Relaxed structures: Hf4ZrSe10

In Hf4ZrSe10, every Hf atom was replaced by Ti, Sn or Pt. Each began in the structure of Hf4ZrSe10, and the atoms and the lattice relaxed within its symmetry.

Sn4ZrSe10 (P-3m1), relaxed in PBE+D3(BJ) (VASP) (doubtful):
{"group": "P-3m1", "cell": {"a": 3.819, "c": 30.147}, "sites": [["Se", "2d", "1/3", "2/3", 0.1534], ["Se", "2d", "1/3", "2/3", 0.3534], ["Se", "2d", "1/3", "2/3", 0.5519], ["Se", "2d", "1/3", "2/3", 0.7528], ["Se", "2d", "1/3", "2/3", 0.9529], ["Sn", "2c", 0, 0, 0.1003], ["Sn", "2c", 0, 0, 0.3004], ["Zr", "1b", 0, 0, 0.5]]}

Ti4ZrSe10 (P-3m1), held on the lattice of Hf4ZrSe10, relaxed in PBE+D3(BJ) (VASP):
{"group": "P-3m1", "cell": {"a": 3.722, "c": 30.33}, "sites": [["Se", "2d", "1/3", "2/3", 0.1465], ["Se", "2d", "1/3", "2/3", 0.3434], ["Se", "2d", "1/3", "2/3", 0.5534], ["Se", "2d", "1/3", "2/3", 0.7534], ["Se", "2d", "1/3", "2/3", 0.9502], ["Ti", "2c", 0, 0, 0.0982], ["Ti", "2c", 0, 0, 0.2951], ["Zr", "1b", 0, 0, 0.5]]}
